Tetragonal BaY2Ni2O7 from first principles

The starting structure is that of BaLa2Fe2O7 (I4/mmm), with Fe replaced by Ni, and La replaced by Y.

Method
VASP relaxed the atoms and the lattice in PBE+U, with PBE PAW potentials (O, Ni_pv, Y_sv, Ba_sv_GW), a 520 eV cutoff, Gaussian smearing of 0.05 eV, U = 6.2 eV on Ni d and 6×6×6 k-points along the computed cell's own vectors. r2SCAN was run once at that geometry, with no U, from the same starting spins. The spins are collinear and spin–orbit coupling is left out, so no moment has an orbital part. An atom's moment is the part within a sphere round it, so the atoms' moments needn't add up to the cell's. In a test, such moments on V to Ni lay typically 0.2 to 0.4 μB from measured ordered moments. In a test, a search of spin orders like the one below ended with antiparallel spins for three in four known antiferromagnets, and with parallel ones for seven in eight ferromagnets.

Computing times, on virtual CPUs of a shared Intel Xeon server
Method | k-points | Work | Runs | Total CPU time
PBE+U (VASP) | 6×6×6 | 1 cell of 12 atoms, relaxed | 14 | 7.6 h
r2SCAN (VASP) | 6×6×6 | 1 cell of 12 atoms, fixed geometry | 1 | 23 min
A total includes any relaxation, mostly from another method's geometry, and further runs for band edges, spin states, other properties or references, whose cells and meshes can differ.

A machine-learned potential finds that the relaxed structure, once disturbed, distorts and gains about 24 meV per atom or more. In a metal, r2SCAN tends to overstate moments. The PBE+U formation energy is against the pure elements, each relaxed by the same method but with no U on Ni. It includes the fitted corrections of Wang et al. (2021) that the Materials Project uses: −0.687 eV for each O and −2.541 eV for each Ni. In a test on known compounds, such values lay typically 0.05 eV per atom from measured enthalpies, and over 0.18 in one case of ten. It doesn't show whether the crystal is stable against other compounds.

Results
Property | Method and value
Net spin moment of the 12-atom cell | PBE+U gives 2.00 μB, r2SCAN gives 2.00 μB
Formation energy | PBE+U gives −2.576 eV/atom
Volume | PBE+U gives 12.29 Å³ per atom

In PBE+U the state given has parallel spins, and no gap or one of under 0.1 eV. Its spins started with sizes of 3 μB on Ni. The crystal was first relaxed from a start with parallel spins, and two other patterns of signs were then tried at that geometry. The first state is the one given. The nearest other had antiparallel spins that cancel, and lay 4 meV per atom of Ni above it. So small a difference leaves the true order open. The relaxation kept the symmetry of the atoms and their starting spins. Any distortions of under 0.02 Å were then averaged out.

Structure
The crystal is tetragonal (I4/mmm). Its 12-atom cell in fractional coordinates:
a, b, c = 3.864, 3.864, 10.252 Å; α, β, γ = 100.86°, 79.14°, 90°
O 0.7919 0.2081 0.4162
O 0.2081 0.7919 0.5838
O 0.8874 0.6126 0.2252
O 0.3874 0.1126 0.2252
O 0.1126 0.3874 0.7748
O 0.6126 0.8874 0.7748
O 0 0 0
Ni 0.8967 0.1033 0.2067
Ni 0.1033 0.8967 0.7933
Y 0.682 0.318 0.636
Y 0.318 0.682 0.364
Ba 0.5 0.5 0

Spin moments in μB, in the same order of atoms:
PBE+U: −0.06 −0.06 −0.11 −0.11 −0.11 −0.11 −0.19 1.43 1.43 0.01 0.01 0.00
r2SCAN: 0.03 0.03 −0.02 −0.02 −0.02 −0.02 −0.09 1.06 1.06 0.01 0.01 0.00